Crystal record: GdYP2 (R-3m)

GdYP2 was modelled from GdYSb2 (R-3m; itself made from YN by substitution) by replacing Sb by P.

Structure relaxed by PBE in the program VASP. Relaxed separately: the machine-learned potential PET-OMat-S.

Computing times, on virtual CPUs of a shared Intel Xeon (Granite Rapids) server
Method | k-points | One run
PBE (VASP) | 9×9×9 | not given
r2SCAN (our DFT code) | 9×9×9 | 63 s on 2 CPUs
PET-OMat-S | n/a | under 1 s on 1 CPU
One run is the wall time to compute the 4-atom cell from scratch, at fixed geometry with those k-points, plus any analysis of its bands, orbitals and charges, which differs between methods.

The density of states is a broadened average over interpolated bands, and can be 20% or more from the value at the Fermi level itself. The formation energy's elemental references include orthorhombic P. PBE: Without U the 4f levels lie too near the Fermi level. The spins were started parallel, and another order may lie lower.

Formation energy (eV/atom): PBE gives −1.639, PET-OMat-S gives −1.638
Spin moment per atom (μB): PBE gives 1.74
Volume per atom (Å³): PBE gives 23.15, PET-OMat-S gives 23.23
Bulk modulus (GPa): PET-OMat-S gives 79
Density of states at E_F (states/eV per atom): PBE gives 0.10

It has no band gap in PBE, and the states at the Fermi level are mainly P p and Y d.

At 0 K, PET-OMat-S finds no imaginary vibration in a supercell of 32 atoms.

The crystal is trigonal (R-3m). Its primitive cell in extended XYZ format, in Å:
4
Lattice="-4.0308 0 0 -2.0154 3.4908 0 2.0154 -1.1636 -6.5817" pbc="T T T"
Y -2.015 1.164 -3.291
P 0 0 -4.923
P -4.031 2.327 -1.658
Gd 0 0 0